Relaxed structures: Eu2STe

In Eu2STe, every Eu atom was replaced by Ge, Cd, Sn or Hg. Each began in the structure of Eu2STe, and the atoms and the lattice relaxed within its symmetry.

Eu2STe (P4/mmm), spin-polarized, relaxed in PBE (our DFT code):
{"group": "P4/mmm", "cell": {"a": 4.409, "c": 6.249}, "sites": [["Eu", "1b", 0, 0, 0.5], ["Eu", "1c", 0.5, 0.5, 0], ["S", "1a", 0, 0, 0], ["Te", "1d", 0.5, 0.5, 0.5]]}

Eu2STe (P4/mmm), spin-polarized, relaxed in PBEsol+U (VASP):
{"group": "P4/mmm", "cell": {"a": 4.41, "c": 6.245}, "sites": [["Eu", "1b", 0, 0, 0.5], ["Eu", "1c", 0.5, 0.5, 0], ["S", "1a", 0, 0, 0], ["Te", "1d", 0.5, 0.5, 0.5]]}

Eu2STe (P4/mmm), spin-polarized, relaxed in r2SCAN (our DFT code):
{"group": "P4/mmm", "cell": {"a": 4.423, "c": 6.266}, "sites": [["Eu", "1b", 0, 0, 0.5], ["Eu", "1c", 0.5, 0.5, 0], ["S", "1a", 0, 0, 0], ["Te", "1d", 0.5, 0.5, 0.5]]}

Ge2STe (P4/mmm), unstable to distortion according to a learned potential, relaxed in PBEsol+U (VASP):
{"group": "P4/mmm", "cell": {"a": 4.009, "c": 5.67}, "sites": [["Ge", "1b", 0, 0, 0.5], ["Ge", "1c", 0.5, 0.5, 0], ["S", "1a", 0, 0, 0], ["Te", "1d", 0.5, 0.5, 0.5]]}

Cd2STe (P4/mmm), unstable to distortion according to a learned potential, relaxed in PBEsol+U (VASP):
{"group": "P4/mmm", "cell": {"a": 4.054, "c": 5.753}, "sites": [["Cd", "1b", 0, 0, 0.5], ["Cd", "1c", 0.5, 0.5, 0], ["S", "1a", 0, 0, 0], ["Te", "1d", 0.5, 0.5, 0.5]]}

Sn2STe (P4/mmm), unstable to distortion according to a learned potential, relaxed in PBEsol+U (VASP):
{"group": "P4/mmm", "cell": {"a": 4.278, "c": 6.053}, "sites": [["S", "1a", 0, 0, 0], ["Sn", "1b", 0, 0, 0.5], ["Sn", "1c", 0.5, 0.5, 0], ["Te", "1d", 0.5, 0.5, 0.5]]}

Hg2STe (P4/mmm), unstable to distortion according to a learned potential, relaxed in PBE (our DFT code):
{"group": "P4/mmm", "cell": {"a": 4.159, "c": 5.907}, "sites": [["Hg", "1b", 0, 0, 0.5], ["Hg", "1c", 0.5, 0.5, 0], ["S", "1a", 0, 0, 0], ["Te", "1d", 0.5, 0.5, 0.5]]}

Hg2STe (P4/mmm), unstable to distortion according to a learned potential, relaxed in PBEsol+U (VASP):
{"group": "P4/mmm", "cell": {"a": 4.079, "c": 5.783}, "sites": [["Hg", "1b", 0, 0, 0.5], ["Hg", "1c", 0.5, 0.5, 0], ["S", "1a", 0, 0, 0], ["Te", "1d", 0.5, 0.5, 0.5]]}

Hg2STe (P4/mmm), held on the lattice of Eu2STe, relaxed in PBE (our DFT code):
{"group": "P4/mmm", "cell": {"a": 4.409, "c": 6.249}, "sites": [["Hg", "1b", 0, 0, 0.5], ["Hg", "1c", 0.5, 0.5, 0], ["S", "1a", 0, 0, 0], ["Te", "1d", 0.5, 0.5, 0.5]]}

Hg2STe (P4/mmm), held on the lattice of Eu2STe, relaxed in PBEsol+U (VASP):
{"group": "P4/mmm", "cell": {"a": 4.409, "c": 6.246}, "sites": [["Hg", "1b", 0, 0, 0.5], ["Hg", "1c", 0.5, 0.5, 0], ["S", "1a", 0, 0, 0], ["Te", "1d", 0.5, 0.5, 0.5]]}

Hg2STe (P4/mmm), held on the lattice of Eu2STe, relaxed in r2SCAN (our DFT code):
{"group": "P4/mmm", "cell": {"a": 4.423, "c": 6.266}, "sites": [["Hg", "1b", 0, 0, 0.5], ["Hg", "1c", 0.5, 0.5, 0], ["S", "1a", 0, 0, 0], ["Te", "1d", 0.5, 0.5, 0.5]]}
